Computed properties of CuScSbCl (R3m)

This crystal was modelled from CuGaAsCl (R3m; itself made from CdS by substitution) by replacing Ga by Sc, then replacing As by Sb.

Method
We optimised the atoms and lattice with plane-wave PBE+D3(BJ) in VASP, keeping the symmetry. We then ran r2SCAN+D3(BJ)-ATM (our DFT code) on the result.

Computing times, on virtual CPUs of a shared Intel Xeon (Granite Rapids) server
Method | k-points | One run
PBE+D3(BJ) (VASP) | 11×11×11 | not given
r2SCAN+D3(BJ)-ATM (our DFT code) | 11×11×11 | 2.7 min on 1 CPU
HSEsol (our DFT code) | 6×6×6 | 3.4 min on 2 CPUs
One run is the wall time to compute the 4-atom cell from scratch, at fixed geometry with those k-points, plus any analysis of its bands, orbitals and charges, which differs between methods.

The cell's proportions changed by 38% as it relaxed. A machine-learned potential finds that this structure, once disturbed, distorts and gains at least 69 meV per atom. The density of states is a broadened average over interpolated bands, and can be 20% or more from the value at the Fermi level itself. The orbitals' densities at the program's own Fermi level add up to more than the PBE+D3(BJ) density of states. Two such values in three are over 10% too low, and some by half. The Fermi velocity is from interpolated bands, which at times puts it 10 to 20% too low.

Properties
Formation energy (eV/atom): PBE+D3(BJ) gives −0.673
Volume per atom (Å³): PBE+D3(BJ) gives 21.65
Density of states at E_F (states/eV per atom): PBE+D3(BJ) gives 0.36, r2SCAN+D3(BJ)-ATM gives 0.26
Mean Fermi velocity (10⁵ m/s): PBE+D3(BJ) gives 5.1, r2SCAN+D3(BJ)-ATM gives 6.8

It has no band gap in PBE+D3(BJ), and the states at the Fermi level are mainly Sc d and Sb p. With 14×14×14 k-points in place of 11×11×11, PBE+D3(BJ) gives a density of states at E_F of 0.39 states/eV per atom. PBE+D3(BJ) in our DFT code has no result, as its electronic state failed the program's own checks.

Structure
The crystal is trigonal (R3m). Its primitive cell in JSON:
{"lattice_angstrom": [[-3.4213, 0.0, 0.0], [1.7107, -2.963, 0.0], [1.7107, 0.9877, 8.5438]], "species": ["Cl", "Cu", "Sc", "Sb"], "fractional": [[0.743, 0.3715, 0.1144], [0.1432, 0.5716, 0.7148], [0.9476, 0.9738, 0.9214], [0.6662, 0.8331, 0.4993]]}